Relaxed structures from a DFT study of Ge on La's site in La2O3 (Ia-3)

They can include metastable forms and reference structures, such as a clean host or a free molecule. Learned potentials proposed many of the starting structures, and made any amorphous part.

A periodic cell (GeLa31O48, charge +1), relaxed in r2SCAN:
80
Lattice="0 0 -11.3787 0 11.3787 0 11.3787 0 0" pbc="T T T"
La 0.013 5.679 -11.363
La 2.829 3.159 -11.281
O 10.261 10.302 -10.756
O 4.11 1.452 -10.216
O 7.263 4.229 -10.227
O 1.637 7.182 -10.19
O 1.482 10.37 -9.993
O 1.191 4.148 -9.876
O 6.887 7.295 -9.947
O 4.492 9.751 -9.907
O 7.136 1.095 -9.811
O 4.214 4.489 -9.813
O 9.953 7.014 -9.771
O 9.997 1.876 -9.734
La 5.734 2.828 -8.871
La 0.103 8.532 -8.868
La 8.963 0.115 -8.607
La 8.23 5.689 -8.552
La 3.196 0.039 -8.522
La 2.554 5.685 -8.5
La 11.374 2.871 -8.195
La 5.718 8.532 -8.21
O 4.25 6.852 -7.254
O 10.274 9.832 -7.287
O 7.196 10.243 -7.332
O 1.469 1.133 -7.248
O 4.52 1.585 -7.162
O 6.877 4.102 -7.162
O 9.931 4.565 -7.248
O 1.188 7.33 -7.156
O 7.299 7.143 -6.873
O 4.096 9.916 -6.861
O 9.795 1.431 -6.802
O 1.624 4.249 -6.807
La 8.557 8.883 -5.764
La 0 0.007 -5.675
La 2.849 2.5 -5.666
La 8.539 3.166 -5.667
La 0.013 5.693 -5.681
La 5.71 5.672 -5.688
La 2.887 8.206 -5.65
La 5.707 11.366 -5.708
O 7.233 1.459 -4.558
O 4.108 4.201 -4.517
O 9.805 7.169 -4.527
O 1.625 9.918 -4.422
O 6.847 9.734 -4.293
O 10.242 4.116 -4.209
O 4.531 7.226 -4.215
O 9.928 10.188 -4.161
O 4.186 1.11 -4.066
O 1.189 1.554 -4.132
O 7.162 4.524 -4.086
O 1.46 6.853 -4.069
La 5.688 2.814 -3.163
La 11.335 8.51 -3.182
La 8.194 0 -2.871
La 3.167 5.627 -2.833
La 8.874 5.687 -2.84
La 2.494 11.357 -2.83
La 5.708 8.515 -2.555
La 11.28 2.82 -2.485
O 9.67 1.402 -1.864
O 7.206 6.887 -1.563
O 4.179 10.161 -1.611
O 6.74 1.518 -1.469
O 1.476 4.434 -1.511
O 10.231 7.27 -1.46
O 4.492 4.051 -1.432
O 1.042 9.78 -1.298
O 4.141 7.104 -1.181
O 7.265 9.893 -1.158
O 9.808 4.295 -1.113
O 1.133 1.055 -0.693
La 8.56 8.234 -0.072
La 8.551 2.491 -0.035
La 5.73 5.655 -0.011
La 2.975 8.766 -0.013
Ge 0.45 10.916 -0.005
La 5.695 11.364 -0.009

A periodic cell (GeLa31O48, charge -1), relaxed in r2SCAN:
80
Lattice="0 0 -11.3787 0 11.3787 0 11.3787 0 0" pbc="T T T"
La 8.487 2.535 -11.375
La 5.691 5.713 -11.377
La 2.823 8.877 -11.35
Ge 10.944 0.182 -11.192
O 9.783 10.12 -10.363
O 1.567 7.081 -10.259
O 4.115 1.488 -10.22
O 7.282 4.247 -10.205
O 10.188 1.535 -9.956
O 1.136 4.08 -9.936
O 6.883 7.298 -9.927
O 4.642 9.842 -9.911
O 7.14 1.197 -9.771
O 4.242 4.552 -9.787
O 9.891 6.881 -9.835
O 1.695 9.916 -9.47
La 0.022 8.548 -8.873
La 5.67 2.861 -8.849
La 2.502 5.675 -8.562
La 8.217 5.708 -8.539
La 3.189 11.369 -8.534
La 8.814 11.377 -8.522
La 0.024 2.821 -8.232
La 5.689 8.537 -8.213
O 1.464 1.17 -7.285
O 9.927 4.509 -7.304
O 4.22 6.835 -7.296
O 7.149 10.212 -7.265
O 1.121 7.233 -7.182
O 10.162 9.778 -7.188
O 4.546 1.616 -7.117
O 6.858 4.119 -7.149
O 9.765 1.465 -6.896
O 1.583 4.192 -6.878
O 7.27 7.148 -6.852
O 4.142 9.913 -6.833
La 5.688 0.001 -5.676
La 2.823 2.489 -5.671
La 8.537 3.168 -5.695
La 0.005 5.651 -5.693
La 5.677 5.688 -5.692
La 2.826 8.198 -5.741
La 8.529 8.849 -5.681
La 11.377 11.359 -5.728
O 1.545 9.894 -4.654
O 9.773 7.104 -4.567
O 7.296 1.458 -4.514
O 4.08 4.231 -4.527
O 1.083 1.555 -4.271
O 10.225 4.057 -4.218
O 1.468 6.822 -4.162
O 4.521 7.289 -4.239
O 6.87 9.804 -4.207
O 4.222 1.134 -4.119
O 7.139 4.518 -4.109
O 9.91 10.23 -4.117
La 5.659 2.838 -3.18
La 0.025 8.515 -3.189
La 8.872 5.663 -2.857
La 3.167 5.727 -2.837
La 2.499 11.314 -2.826
La 8.23 11.358 -2.823
La 0.05 2.772 -2.466
La 5.679 8.545 -2.507
O 1.434 9.476 -1.674
O 1.429 4.572 -1.621
O 7.173 6.864 -1.586
O 4.285 10.254 -1.576
O 6.872 1.616 -1.48
O 1.864 1.658 -1.452
O 4.554 4.14 -1.473
O 10.195 7.248 -1.49
O 9.932 1.008 -1.35
O 9.78 4.175 -1.173
O 7.275 9.92 -1.182
O 4.134 7.161 -1.139
La 5.679 0.018 -0.004
La 2.856 3.165 -0.033
La 11.368 5.685 -0.022
La 8.554 8.231 -0.041

A periodic cell (GeLa31O48, atomic moments summing to 0.8 μB), relaxed in r2SCAN:
80
Lattice="0 0 -11.3787 0 11.3787 0 11.3787 0 0" pbc="T T T"
La 8.47 2.559 -11.356
La 5.676 5.71 -11.376
La 2.809 8.895 -11.366
Ge 10.831 0.155 -11.214
O 9.873 10.141 -10.469
O 4.141 1.486 -10.214
O 7.293 4.244 -10.214
O 1.576 7.095 -10.246
O 10.321 1.465 -10.008
O 1.142 4.089 -9.931
O 6.875 7.3 -9.934
O 4.614 9.844 -9.913
O 7.19 1.201 -9.769
O 4.246 4.544 -9.781
O 9.897 6.908 -9.842
O 1.617 10.02 -9.567
La 0.057 8.53 -8.874
La 5.679 2.867 -8.836
La 2.516 5.676 -8.551
La 3.179 -0.001 -8.538
La 8.217 5.724 -8.536
La 8.818 11.367 -8.485
La 0.05 2.844 -8.212
La 5.681 8.541 -8.216
O 1.463 1.177 -7.266
O 9.93 4.515 -7.31
O 4.222 6.847 -7.292
O 7.152 10.225 -7.274
O 6.864 4.129 -7.153
O 1.143 7.25 -7.175
O 10.161 9.782 -7.215
O 4.547 1.615 -7.12
O 9.757 1.46 -6.932
O 1.582 4.2 -6.872
O 7.266 7.157 -6.857
O 4.129 9.917 -6.842
La 5.673 0.002 -5.673
La 2.835 2.499 -5.665
La 8.532 3.171 -5.702
La 0.003 5.665 -5.69
La 5.678 5.692 -5.694
La 2.833 8.205 -5.717
La 8.528 8.841 -5.69
La 0.005 11.359 -5.714
O 9.765 7.107 -4.561
O 1.542 9.902 -4.629
O 7.296 1.451 -4.523
O 4.095 4.231 -4.525
O 1.093 1.56 -4.253
O 10.226 4.058 -4.226
O 4.526 7.287 -4.234
O 6.869 9.797 -4.208
O 4.225 1.151 -4.103
O 7.143 4.519 -4.12
O 1.464 6.829 -4.144
O 9.903 10.227 -4.127
La 5.678 2.845 -3.181
La 0.018 8.521 -3.184
La 8.87 5.645 -2.865
La 8.201 11.329 -2.855
La 3.171 5.713 -2.844
La 2.476 11.333 -2.811
La 0.063 2.794 -2.468
La 5.663 8.542 -2.506
O 1.435 4.553 -1.618
O 7.166 6.855 -1.59
O 1.353 9.554 -1.631
O 4.27 10.258 -1.57
O 6.923 1.623 -1.469
O 4.552 4.122 -1.466
O 10.191 7.223 -1.495
O 9.986 0.878 -1.307
O 1.765 1.604 -1.347
O 9.788 4.141 -1.168
O 7.27 9.915 -1.178
O 4.122 7.156 -1.15
La 8.531 8.191 -0.073
La 5.681 0.005 0.001
La 2.856 3.154 -0.02
La 0.002 5.688 -0.015

A periodic cell (GeLa31O48, charge +1), relaxed in r2SCAN:
80
Lattice="0 0 -11.3787 0 11.3787 0 11.3787 0 0" pbc="T T T"
La 0.022 0.053 -11.374
La 8.505 2.517 -11.375
La 2.792 3.163 -11.355
La 5.682 5.679 -11.354
La 8.53 8.216 -11.362
La 5.67 11.306 -11.351
O 7.257 4.215 -10.222
O 1.595 7.187 -10.199
O 4.821 9.469 -10.231
O 9.879 9.935 -10.205
O 10.212 1.6 -9.907
O 1.149 4.12 -9.93
O 6.896 7.234 -9.885
O 7.11 1.143 -9.793
O 4.199 4.44 -9.774
O 9.953 6.888 -9.779
O 3.749 1.081 -9.674
O 1.715 10.384 -9.575
La 5.678 2.807 -8.775
La 0.027 8.537 -8.844
Ge 2.837 0 -8.536
La 8.865 0.001 -8.537
La 2.519 5.688 -8.537
La 8.213 5.691 -8.537
La 5.678 8.571 -8.296
La 0.027 2.845 -8.23
O 1.715 0.996 -7.498
O 3.746 10.296 -7.396
O 9.952 4.492 -7.293
O 4.198 6.938 -7.302
O 7.109 10.237 -7.281
O 6.898 4.146 -7.188
O 10.21 9.781 -7.167
O 1.149 7.26 -7.144
O 9.882 1.445 -6.87
O 1.595 4.192 -6.874
O 4.827 1.913 -6.835
O 7.256 7.163 -6.849
La 5.672 0.073 -5.719
La 2.909 2.529 -5.688
La 8.531 3.16 -5.712
La 5.677 5.699 -5.721
La 11.367 5.672 -5.691
La 2.793 8.217 -5.72
La 8.504 8.863 -5.697
La 0.019 11.325 -5.698
O 7.269 1.435 -4.555
O 4.079 4.241 -4.502
O 9.792 7.154 -4.523
O 1.608 9.904 -4.536
O 1.141 1.569 -4.287
O 4.504 7.322 -4.273
O 10.2 4.098 -4.233
O 1.478 6.877 -4.15
O 6.837 9.805 -4.229
O 4.213 1.134 -4.078
O 7.135 4.526 -4.135
O 9.945 10.233 -4.127
La 5.679 2.837 -3.177
La 11.369 8.535 -3.163
La 2.505 0 -2.847
La 8.192 -0.001 -2.846
La 3.162 5.689 -2.848
La 8.838 5.689 -2.847
La 11.369 2.843 -2.534
La 5.677 8.544 -2.515
O 9.946 1.144 -1.567
O 7.135 6.854 -1.563
O 4.212 10.246 -1.613
O 6.836 1.574 -1.462
O 1.477 4.502 -1.545
O 10.2 7.281 -1.464
O 4.504 4.058 -1.421
O 1.139 9.809 -1.408
O 1.608 1.476 -1.158
O 9.793 4.223 -1.172
O 4.079 7.135 -1.191
O 7.268 9.943 -1.137
La 11.365 5.707 -0.004
La 2.909 8.85 -0.006

A periodic cell (GeLa31O48, charge -1), relaxed in r2SCAN:
80
Lattice="0 0 -11.3787 0 11.3787 0 11.3787 0 0" pbc="T T T"
La 8.544 2.494 -11.372
La 0.002 5.676 -11.374
La 5.653 5.726 -11.365
La 8.517 8.198 -11.375
La 5.688 11.348 -11.351
La 0.013 11.351 -11.358
La 2.852 8.899 -11.31
O 4.415 1.727 -10.613
O 7.251 4.208 -10.241
O 1.602 7.096 -10.219
O 4.806 9.484 -10.157
O 9.717 9.914 -10.203
O 10.241 1.58 -9.885
O 1.141 4.084 -9.896
O 6.895 7.223 -9.879
O 1.292 10.043 -9.932
O 7.194 1.145 -9.768
O 4.211 4.57 -9.776
O 9.912 6.815 -9.815
La 5.664 2.813 -8.945
La 11.365 8.515 -8.869
La 8.198 5.66 -8.554
La 2.505 5.683 -8.535
La 8.869 11.373 -8.52
La 5.672 8.566 -8.256
La 0.056 2.797 -8.2
Ge 3.238 0.185 -8.066
O 9.946 4.476 -7.311
O 4.211 6.91 -7.29
O 7.122 10.232 -7.263
O 1.659 0.988 -7.198
O 4.434 1.531 -7.186
O 6.839 4.08 -7.159
O 1.153 7.248 -7.139
O 10.202 9.779 -7.132
O 7.284 7.137 -6.858
O 9.876 1.449 -6.833
O 1.589 4.18 -6.836
O 3.926 10.12 -6.847
La 5.689 0.004 -5.666
La 8.539 3.159 -5.713
La 5.685 5.699 -5.716
La 11.368 5.675 -5.7
La 2.819 8.228 -5.709
La 8.518 8.848 -5.696
La 0.025 11.32 -5.671
La 2.846 2.524 -5.622
O 7.274 1.463 -4.564
O 4.117 4.239 -4.542
O 9.775 7.131 -4.536
O 1.58 9.897 -4.508
O 4.522 7.305 -4.262
O 6.822 9.792 -4.252
O 1.149 1.586 -4.226
O 10.202 4.094 -4.236
O 4.241 1.192 -4.087
O 7.154 4.535 -4.131
O 1.45 6.855 -4.143
O 9.92 10.191 -4.111
La 0 8.521 -3.159
La 5.711 2.86 -3.145
La 3.169 5.718 -2.862
La 8.848 5.681 -2.842
La 2.511 11.371 -2.819
La 8.212 11.373 -2.848
La 11.364 2.832 -2.508
La 5.662 8.55 -2.501
O 9.913 1.155 -1.596
O 1.442 4.543 -1.633
O 7.13 6.842 -1.586
O 4.221 10.243 -1.622
O 6.916 1.585 -1.499
O 4.535 4.175 -1.506
O 10.208 7.262 -1.462
O 1.158 9.805 -1.505
O 1.572 1.467 -1.166
O 9.78 4.218 -1.163
O 4.069 7.155 -1.196
O 7.316 9.894 -1.226
La 2.86 3.184 -0.036

A periodic cell (GeLa31O48, atomic moments summing to 0.8 μB), relaxed in r2SCAN:
80
Lattice="0 0 -11.3787 0 11.3787 0 11.3787 0 0" pbc="T T T"
La 8.528 8.207 -11.375
La 2.861 8.908 -11.308
La 0.042 11.371 -11.343
La 5.678 11.363 -11.347
O 4.309 1.649 -10.488
O 7.252 4.213 -10.245
O 1.603 7.118 -10.208
O 9.757 9.922 -10.206
O 4.784 9.543 -10.121
O 10.233 1.591 -9.891
O 1.139 4.092 -9.906
O 6.884 7.234 -9.887
O 1.371 10.115 -9.867
O 7.192 1.156 -9.779
O 4.218 4.568 -9.793
O 9.915 6.83 -9.808
La 5.676 2.829 -8.956
La 0.008 8.535 -8.869
La 8.201 5.665 -8.561
La 2.51 5.678 -8.543
La 8.871 11.373 -8.528
La 5.688 8.549 -8.276
La 0.03 2.82 -8.221
Ge 3.222 0.173 -7.956
O 1.682 0.912 -7.281
O 9.937 4.476 -7.315
O 4.214 6.915 -7.289
O 7.113 10.228 -7.255
O 4.387 1.461 -7.249
O 6.823 4.064 -7.15
O 1.152 7.235 -7.138
O 10.196 9.774 -7.13
O 3.842 10.135 -6.955
O 7.284 7.13 -6.861
O 9.884 1.446 -6.84
O 1.582 4.162 -6.84
La 8.542 3.164 -5.709
La 5.69 5.701 -5.713
La 11.358 5.675 -5.695
La 2.796 8.193 -5.697
La 8.523 8.832 -5.694
La -0.001 11.305 -5.664
La 2.842 2.551 -5.604
La 5.741 11.372 -5.636
O 7.266 1.446 -4.581
O 4.105 4.231 -4.544
O 9.782 7.132 -4.53
O 1.586 9.896 -4.513
O 1.159 1.597 -4.266
O 4.518 7.304 -4.261
O 6.819 9.797 -4.253
O 10.201 4.096 -4.241
O 4.249 1.189 -4.129
O 7.15 4.529 -4.127
O 1.456 6.851 -4.145
O 9.926 10.194 -4.111
La 5.713 2.865 -3.148
La 0.003 8.518 -3.15
La 3.172 5.717 -2.843
La 8.849 5.679 -2.839
La 2.519 11.365 -2.824
La 8.223 11.375 -2.827
La 11.364 2.842 -2.514
La 5.67 8.543 -2.497
O 9.923 1.156 -1.591
O 1.446 4.545 -1.627
O 7.139 6.845 -1.585
O 4.226 10.246 -1.624
O 6.901 1.591 -1.503
O 4.536 4.149 -1.498
O 10.208 7.269 -1.464
O 1.158 9.811 -1.488
O 1.582 1.474 -1.191
O 9.79 4.222 -1.165
O 4.085 7.157 -1.187
O 7.316 9.901 -1.219
La 8.543 2.501 -0.006
La 2.858 3.174 -0.027
La 0.003 5.692 0
La 5.666 5.718 -0.003

A periodic cell (GeLa31O48, charge +1), relaxed in r2SCAN:
80
Lattice="0 0 -11.3787 0 11.3787 0 11.3787 0 0" pbc="T T T"
Ge 0.496 0.108 -11.293
La 2.87 3.199 -11.318
O 10.641 1.076 -10.403
O 7.318 4.177 -10.263
O 4.163 1.459 -10.209
O 1.596 7.247 -10.209
O 9.582 9.669 -9.993
O 1.371 10.567 -9.993
O 7.262 1.138 -9.851
O 1.169 4.129 -9.9
O 6.825 7.234 -9.922
O 4.428 9.753 -9.928
O 4.238 4.52 -9.783
O 9.964 6.787 -9.771
La 5.764 2.829 -8.895
La 11.319 8.546 -8.904
La 8.22 5.662 -8.56
La 8.89 11.279 -8.57
La 3.195 0.055 -8.52
La 2.511 5.725 -8.527
La 0.081 2.846 -8.207
La 5.678 8.502 -8.214
O 9.945 4.485 -7.3
O 4.21 6.852 -7.253
O 7.147 10.212 -7.308
O 1.479 1.165 -7.246
O 4.532 1.581 -7.168
O 6.875 4.087 -7.164
O 1.155 7.292 -7.152
O 10.284 9.797 -7.117
O 9.854 1.472 -6.949
O 1.555 4.203 -6.878
O 7.275 7.137 -6.868
O 4.065 9.921 -6.865
La 11.362 0.012 -5.675
La 2.86 2.527 -5.685
La 8.549 3.151 -5.706
La 5.696 5.683 -5.694
La 11.358 5.716 -5.699
La 2.827 8.216 -5.657
La 8.526 8.853 -5.713
La 5.681 11.358 -5.697
O 7.246 1.446 -4.573
O 4.104 4.222 -4.532
O 9.797 7.189 -4.498
O 1.591 9.938 -4.379
O 6.817 9.747 -4.264
O 1.192 1.604 -4.183
O 10.223 4.135 -4.241
O 4.5 7.256 -4.227
O 4.197 1.153 -4.076
O 7.167 4.514 -4.124
O 1.424 6.879 -4.066
O 9.896 10.204 -4.143
La 5.702 2.849 -3.178
La 11.289 8.569 -3.132
La 8.188 11.363 -2.881
La 2.481 0.075 -2.839
La 3.153 5.674 -2.843
La 8.857 5.693 -2.84
La 11.326 2.885 -2.537
La 5.652 8.524 -2.529
O 9.732 1.398 -1.93
O 7.11 6.836 -1.634
O 4.111 10.218 -1.584
O 4.512 4.09 -1.461
O 1.494 4.485 -1.543
O 10.229 7.267 -1.46
O 6.807 1.567 -1.447
O 7.221 9.894 -1.169
O 0.668 10.178 -1.187
O 9.8 4.253 -1.127
O 4.046 7.171 -1.145
O 1.47 1.338 -0.835
La 8.605 2.406 -0.123
La 0.003 5.693 -0.006
La 5.713 5.665 -0.018
La 8.516 8.193 0.001
La 2.834 8.889 -0.014
La 5.705 11.362 -0.005

A periodic cell (GeLa31O48, atomic moments summing to 0.7 μB), relaxed in r2SCAN:
80
Lattice="0 0 -11.3787 0 11.3787 0 11.3787 0 0" pbc="T T T"
La 5.714 11.355 -11.37
La 2.838 3.177 -11.327
Ge 0.229 0.229 -11.153
O 4.14 1.472 -10.215
O 7.295 4.199 -10.248
O 1.576 7.235 -10.199
O 10.586 1.36 -10.106
O 9.583 9.745 -10.017
O 1.275 10.588 -10.019
O 1.167 4.136 -9.909
O 6.818 7.243 -9.934
O 4.47 9.822 -9.895
O 7.237 1.177 -9.809
O 4.215 4.511 -9.808
O 9.946 6.818 -9.787
La 5.723 2.838 -8.88
La 11.316 8.575 -8.919
La 8.207 5.679 -8.557
La 3.176 0.056 -8.542
La 2.498 5.718 -8.541
La 8.866 11.317 -8.532
La 0.054 2.84 -8.205
La 5.676 8.527 -8.225
O 9.919 4.493 -7.311
O 4.216 6.847 -7.285
O 7.139 10.214 -7.288
O 1.468 1.165 -7.244
O 4.512 1.574 -7.17
O 6.852 4.097 -7.165
O 1.138 7.293 -7.179
O 10.256 9.793 -7.122
O 9.819 1.483 -6.914
O 1.575 4.209 -6.868
O 7.263 7.141 -6.873
O 4.067 9.918 -6.89
La 11.358 0.012 -5.666
La 2.839 2.494 -5.661
La 8.531 3.151 -5.704
La 5.68 5.684 -5.698
La 11.352 5.694 -5.72
La 2.83 8.205 -5.699
La 8.526 8.848 -5.702
La 5.662 11.349 -5.686
O 7.244 1.444 -4.568
O 9.752 7.121 -4.551
O 1.592 9.943 -4.567
O 4.096 4.212 -4.533
O 6.828 9.752 -4.257
O 10.216 4.096 -4.241
O 4.51 7.261 -4.235
O 4.203 1.134 -4.088
O 1.18 1.571 -4.143
O 7.143 4.509 -4.125
O 1.445 6.816 -4.138
O 9.902 10.206 -4.124
La 5.683 2.825 -3.177
La 11.37 8.516 -3.177
La 3.159 5.676 -2.853
La 8.848 5.675 -2.85
La 8.203 11.371 -2.867
La 2.464 11.309 -2.806
La 11.316 2.848 -2.517
La 5.679 8.529 -2.528
O 9.737 1.37 -1.812
O 1.482 4.471 -1.561
O 7.125 6.83 -1.627
O 1.372 9.567 -1.642
O 4.259 10.256 -1.582
O 4.492 4.068 -1.464
O 10.208 7.256 -1.479
O 6.813 1.591 -1.435
O 4.094 7.14 -1.164
O 7.263 9.902 -1.173
O 9.796 4.259 -1.121
O 1.363 1.274 -0.798
La 8.577 2.461 -0.068
La 2.849 8.863 -0.061
La 0.013 5.713 -0.019
La 5.697 5.662 -0.032
La 8.52 8.204 -0.01

A periodic cell (GeLa31O48, atomic moments summing to 0.8 μB), relaxed in r2SCAN:
80
Lattice="0 0 -11.3787 0 11.3787 0 11.3787 0 0" pbc="T T T"
La 5.676 0.02 -11.375
La 2.798 3.137 -11.363
La 5.663 5.718 -11.368
Ge 10.972 0.29 -11.317
La 8.463 2.567 -11.348
La 2.821 8.898 -11.341
O 9.941 10.205 -10.5
O 1.562 7.103 -10.258
O 4.117 1.493 -10.21
O 7.262 4.257 -10.202
O 10.361 1.528 -10.059
O 1.139 4.115 -9.925
O 6.87 7.32 -9.93
O 4.628 9.863 -9.903
O 7.181 1.218 -9.765
O 4.2 4.527 -9.796
O 9.889 6.923 -9.848
O 1.666 9.993 -9.525
La 0.049 8.566 -8.891
La 5.666 2.877 -8.827
La 3.179 0.004 -8.514
La 8.859 0.002 -8.547
La 2.497 5.698 -8.545
La 8.206 5.739 -8.542
La 0.041 2.859 -8.209
La 5.679 8.563 -8.206
O 9.917 4.525 -7.313
O 4.209 6.861 -7.286
O 7.165 10.251 -7.289
O 1.455 1.189 -7.237
O 6.847 4.151 -7.152
O 1.125 7.266 -7.166
O 10.178 9.812 -7.21
O 4.534 1.636 -7.09
O 9.767 1.473 -6.944
O 1.577 4.212 -6.861
O 7.263 7.174 -6.854
O 4.132 9.929 -6.817
La 5.671 0.013 -5.659
La 11.374 -0.001 -5.701
La 8.513 3.175 -5.715
La 5.661 5.71 -5.686
La 11.366 5.674 -5.692
La 2.823 8.22 -5.708
La 8.523 8.877 -5.697
La 2.818 2.507 -5.628
O 9.755 7.13 -4.563
O 1.556 9.94 -4.584
O 7.287 1.465 -4.511
O 4.079 4.243 -4.511
O 1.096 1.572 -4.17
O 10.188 4.066 -4.227
O 4.502 7.294 -4.218
O 6.857 9.8 -4.206
O 4.191 1.157 -4.054
O 7.127 4.532 -4.121
O 1.447 6.83 -4.135
O 9.902 10.247 -4.118
La 5.665 2.854 -3.167
La 0.002 8.523 -3.177
La 8.838 5.681 -2.865
La 3.147 5.707 -2.829
La 2.41 11.332 -2.75
La 8.193 11.347 -2.839
La 11.341 2.809 -2.465
La 5.646 8.559 -2.494
O 1.42 4.476 -1.614
O 7.15 6.879 -1.581
O 1.365 9.528 -1.624
O 4.238 10.29 -1.561
O 6.903 1.635 -1.463
O 10.179 7.244 -1.492
O 4.503 4.101 -1.447
O 9.933 0.949 -1.332
O 9.752 4.183 -1.173
O 7.253 9.931 -1.173
O 4.111 7.156 -1.142
O 1.374 1.41 -1.016
La 8.54 8.235 -0.064
La 11.36 5.708 -0.013

A periodic cell (GeLa63O96, charge +1), relaxed in r2SCAN:
160
Lattice="-11.3787 -11.3787 0 -11.3787 0 -11.3787 0 -11.3787 -11.3787" pbc="T T T"
O -12.497 -12.456 -22.136
O -15.875 -15.444 -21.321
O -18.559 -18.259 -21.186
La -13.818 -11.252 -20.005
La -14.539 -17.029 -19.92
La -17.058 -14.187 -19.602
La -11.399 -8.494 -19.593
O -18.519 -15.88 -18.657
O -12.509 -12.931 -18.691
O -15.575 -12.487 -18.696
O -9.903 -10.228 -18.689
O -18.231 -21.177 -18.568
O -15.896 -18.623 -18.55
O -15.474 -15.58 -18.253
O -21.161 -18.492 -18.203
O -12.981 -9.938 -18.208
La -14.236 -19.576 -17.057
La -17.058 -17.056 -17.081
La -11.387 -17.064 -17.066
La -19.902 -14.539 -17.057
La -14.201 -13.85 -17.143
La -11.357 -11.369 -17.098
La -8.539 -8.854 -17.084
La -11.379 -5.684 -17.055
O -15.526 -21.296 -15.959
O -18.659 -18.522 -15.935
O -12.962 -15.579 -15.946
O -9.791 -12.848 -15.919
O -15.497 -9.913 -15.888
O -12.528 -18.638 -15.607
O -18.227 -15.481 -15.617
O -15.881 -12.969 -15.644
O -10.234 -9.787 -15.629
O -12.546 -7.269 -15.584
O -15.603 -18.219 -15.494
O -21.303 -15.883 -15.463
O -9.924 -15.926 -15.469
O -12.831 -12.522 -15.544
O -7.178 -10.222 -15.516
La -17.086 -19.922 -14.574
La -11.387 -14.213 -14.567
La -19.582 -17.082 -14.246
La -13.896 -17.038 -14.238
La -14.533 -11.379 -14.241
La -8.873 -11.377 -14.233
La -3.222 -11.372 -14.228
La -13.9 -5.713 -14.211
La -11.495 -19.93 -13.869
La -17.027 -14.226 -13.94
La -5.72 -14.238 -13.895
La -11.375 -8.533 -13.892
O -13.108 -21.349 -13.248
O -15.599 -15.895 -12.978
O -18.559 -12.566 -12.968
O -7.187 -12.572 -12.986
O -12.842 -10.211 -12.965
O -9.899 -18.35 -12.905
O -4.672 -9.839 -12.865
O -6.874 -7.274 -12.859
O -9.928 -6.819 -12.947
O -12.529 -15.463 -12.845
O -10.242 -12.951 -12.848
O -15.895 -9.81 -12.831
O -12.55 -4.124 -12.837
O -21.697 -12.991 -12.682
O -18.618 -15.617 -12.575
O -15.479 -12.843 -12.561
O -12.982 -18.458 -12.533
O -7.286 -15.636 -12.53
O -4.138 -12.86 -12.511
O -9.799 -9.908 -12.547
O -12.946 -7.145 -12.506
La -14.214 -3.131 -11.453
La -17.042 -17.107 -11.4
La -11.392 -17.073 -11.373
La -5.694 -17.061 -11.369
La -14.223 -14.559 -11.373
La -19.764 -13.982 -11.382
La -8.562 -13.9 -11.382
La -17.029 -11.382 -11.383
La -11.386 -11.381 -11.376
La -5.737 -11.379 -11.389
La -14.212 -8.865 -11.369
La -2.864 -8.875 -11.429
La -8.537 -8.205 -11.38
La -11.367 -5.689 -11.374
Ge -10.922 -0.471 -11.386
La -8.563 -19.598 -11.288
O -9.812 -15.594 -10.207
O -12.98 -12.842 -10.202
O -18.622 -9.922 -10.244
O -7.318 -9.916 -10.194
O -4.15 -7.167 -10.23
O -15.475 -7.131 -10.217
O -9.744 -4.204 -10.2
O -9.883 -1.023 -9.99
O -10.192 -18.616 -9.887
O -15.92 -15.502 -9.922
O -18.22 -12.989 -9.922
O -6.903 -12.977 -9.907
O -12.537 -9.794 -9.901
O -10.232 -7.258 -9.906
O -12.848 -15.918 -9.793
O -9.94 -12.534 -9.789
O -4.268 -10.274 -9.815
O -15.598 -10.222 -9.793
O -7.157 -6.853 -9.801
O -12.817 -4.359 -9.779
O -1.414 -9.479 -9.745
La -11.389 -14.223 -8.85
La -5.696 -8.558 -8.867
La -17.037 -8.522 -8.866
La -11.289 -2.845 -8.876
La -8.863 -17.037 -8.516
La -13.89 -11.38 -8.515
La -8.232 -11.381 -8.519
La -19.546 -11.338 -8.539
La -8.841 -5.721 -8.516
La -3.178 -5.732 -8.544
La -11.379 -8.541 -8.187
La -5.681 -2.876 -8.195
O -15.606 -12.56 -7.283
O -12.836 -6.834 -7.295
O -7.153 -4.55 -7.253
O -9.934 -10.236 -7.212
O -1.469 -6.822 -7.228
O -10.22 -4.073 -7.181
O -10.213 -15.458 -7.131
O -12.532 -12.951 -7.125
O -6.871 -9.786 -7.126
O -4.532 -7.302 -7.145
O -4.105 -4.255 -6.852
O -7.3 -1.473 -6.877
O -7.268 -12.832 -6.833
O -12.953 -9.913 -6.817
O -9.787 -7.16 -6.83
La -14.243 -13.91 -5.688
La -5.67 -11.367 -5.709
La -8.543 -8.881 -5.652
La -2.847 -8.209 -5.676
La -5.691 -5.714 -5.678
La -8.521 -3.186 -5.67
La -5.704 -0.017 -5.696
La -11.413 -11.375 -5.649
O -7.275 -7.182 -4.499
O -1.589 -4.224 -4.496
O -9.771 -12.83 -4.412
O -4.581 -1.628 -4.255
O -6.864 -4.148 -4.208
O -12.86 -12.573 -4.101
O -10.195 -9.827 -4.112
O -4.237 -6.858 -4.075
O -7.184 -10.262 -4.048
La -11.433 -14.25 -3.173
La -5.693 -8.551 -3.146
La -8.888 -11.391 -2.825
La -8.226 -5.738 -2.82
O -4.192 -4.5 -1.544
O -6.87 -7.313 -1.419
O -10.239 -10.327 -0.693
